Computed properties of Hf4Si3Ge (Pm-3m)

This crystal was derived from HfSi (Pnma) by relaxing it anew from the rocksalt structure, then replacing 25% of the Si by Ge in an ordered pattern.

How was it computed?
The geometry is from r2SCAN (VASP, 500 eV cutoff) under symmetry constraints. Single-point runs followed with RPA@r2SCAN (VASP). Values from PBEsol (GPAW) and the machine-learned potential PET-OMAD-S follow a separate relaxation.

Computing times, on virtual CPUs of a shared Intel Xeon server
Method | k-points | One run
r2SCAN (VASP) | 7×7×7 | not given
r2SCAN (GPAW) | 7×7×7 | 1.8 min on 2 CPUs
PBEsol (GPAW) | 7×7×7 | 58 s on 2 CPUs
MS2 (GPAW) | 7×7×7 | 2.3 min on 2 CPUs
sX-LDA (VASP) | 6×6×6 | not given
RPA@r2SCAN (VASP) | n/a | not given
PET-OMAD-S | n/a | under 1 s on 1 CPU
One run is the wall time to compute the 8-atom cell from scratch, at fixed geometry with those k-points, plus any analysis of its bands, orbitals and charges, which differs between methods. sX-LDA (VASP) takes its exact exchange from every second k-point along each axis. The RPA's time for a cell covers about twenty starts of its program, on the primitive cell and several k-meshes, which count as one run.

r2SCAN: This metal's shear constants change too much with the k-mesh or smearing to give. The RPA's numerical error is about 5 meV per atom in a crystal with a clear gap and 15 in one without, or at times three times that, so it doesn't resolve smaller differences. The density of states is a broadened average over interpolated bands, and can be 20% or more from the value at the Fermi level itself.

Where are the atoms?
The crystal is cubic (Pm-3m). Its primitive cell in fractional coordinates:
a, b, c = 5.358, 5.358, 5.358 Å; α, β, γ = 90°, 90°, 90°
Ge 0.5 0.5 0.5
Si 0.5 0 0
Si 0 0.5 0
Si 0 0 0.5
Hf 0 0 0
Hf 0 0.5 0.5
Hf 0.5 0 0.5
Hf 0.5 0.5 0

What does the calculation predict?
Property | r2SCAN | PBEsol | RPA@r2SCAN | PET-OMAD-S
Formation energy (eV/atom) | −0.623 | −0.608 | −0.497 | −0.632
Volume per atom (Å³) | 19.23 | 18.88 | n/a | 18.73
Bulk modulus (GPa) | 124 | 128 | n/a | 122
Density of states within 0.4 eV of E_F (states/eV per atom) | 0.24 | 0.29 | n/a | n/a
Shear modulus (GPa) | n/a | 45 | n/a | 50

It has no band gap in r2SCAN, and the states at the Fermi level are mainly Hf d and Si p. It has none in sX-LDA either.

What is known of its stability?
At 0 K, PBEsol finds no imaginary vibration at the zone centre. In RPA@r2SCAN (VASP), at the r2SCAN geometry, this crystal's energy of mixing from HfSi and HfGe in the Fm-3m structure is −9.9 meV/atom. Between two structures, the frozen 4f shell of Hf can add up to 5 meV per atom for each 1% by which their volumes differ.